Relaxed structures: FeCo2B

Biaxial strain was applied to FeCo2B in the (010) plane. Positive strain is tensile. The atoms and the rest of the lattice relaxed, so that the only stress is the imposed one.

FeCo2B (Pnma), spin-polarized, relaxed in r2SCAN (VASP):
{"group": "Pnma", "cell": {"a": 5.263, "b": 6.516, "c": 4.441}, "sites": [["B", "4c", 0.1114, 0.75, 0.4205], ["Co", "8d", 0.1785, 0.052, 0.6557], ["Fe", "4c", 0.0194, 0.25, 0.1221]]}

FeCo2B (Pnma), -1.2% biaxial strain in the (010) plane, spin-polarized, relaxed in r2SCAN (VASP):
{"group": "Pnma", "cell": {"a": 5.201, "b": 6.587, "c": 4.387}, "sites": [["B", "4c", 0.111, 0.75, 0.4183], ["Co", "8d", 0.179, 0.0526, 0.6561], ["Fe", "4c", 0.0194, 0.25, 0.1241]]}

FeCo2B (Pnma), -1.2% biaxial strain in the (010) plane, spin-polarized, relaxed in PBEsol (VASP):
{"group": "Pnma", "cell": {"a": 5.136, "b": 6.585, "c": 4.296}, "sites": [["B", "4c", 0.114, 0.75, 0.4188], ["Co", "8d", 0.1829, 0.0562, 0.6485], ["Fe", "4c", 0.0226, 0.25, 0.1304]]}

FeCo2B (Pnma), +1.2% biaxial strain in the (010) plane, spin-polarized, relaxed in r2SCAN (VASP):
{"group": "Pnma", "cell": {"a": 5.328, "b": 6.446, "c": 4.494}, "sites": [["B", "4c", 0.112, 0.75, 0.4223], ["Co", "8d", 0.1782, 0.0517, 0.655], ["Fe", "4c", 0.0195, 0.25, 0.1205]]}

FeCo2B (Pnma), +1.2% biaxial strain in the (010) plane, spin-polarized, relaxed in PBEsol (VASP):
{"group": "Pnma", "cell": {"a": 5.26, "b": 6.394, "c": 4.4}, "sites": [["B", "4c", 0.1152, 0.75, 0.4234], ["Co", "8d", 0.1828, 0.0549, 0.6437], ["Fe", "4c", 0.0213, 0.25, 0.1236]]}

FeCo2B (Pnma), +2.4% biaxial strain in the (010) plane, spin-polarized, relaxed in r2SCAN (VASP):
{"group": "Pnma", "cell": {"a": 5.391, "b": 6.38, "c": 4.547}, "sites": [["B", "4c", 0.1125, 0.75, 0.4236], ["Co", "8d", 0.1779, 0.0514, 0.654], ["Fe", "4c", 0.0196, 0.25, 0.1189]]}

FeCo2B (Pnma), +2.4% biaxial strain in the (010) plane, spin-polarized, relaxed in PBEsol (VASP):
{"group": "Pnma", "cell": {"a": 5.323, "b": 6.313, "c": 4.452}, "sites": [["B", "4c", 0.1154, 0.75, 0.4249], ["Co", "8d", 0.1822, 0.054, 0.6425], ["Fe", "4c", 0.0206, 0.25, 0.1198]]}

FeCo2B (Pnma), +2.4% biaxial strain in the (010) plane, other dimensions held, spin-polarized, relaxed in r2SCAN (VASP):
{"group": "Pnma", "cell": {"a": 5.391, "b": 6.514, "c": 4.547}, "sites": [["B", "4c", 0.1125, 0.75, 0.4215], ["Co", "8d", 0.1773, 0.0521, 0.6553], ["Fe", "4c", 0.0201, 0.25, 0.1216]]}

FeCo2B (Pnma), +2.4% biaxial strain in the (010) plane, other dimensions held, spin-polarized, relaxed in PBEsol (VASP):
{"group": "Pnma", "cell": {"a": 5.323, "b": 6.485, "c": 4.452}, "sites": [["B", "4c", 0.1153, 0.75, 0.4231], ["Co", "8d", 0.1815, 0.0551, 0.645], ["Fe", "4c", 0.0209, 0.25, 0.1239]]}
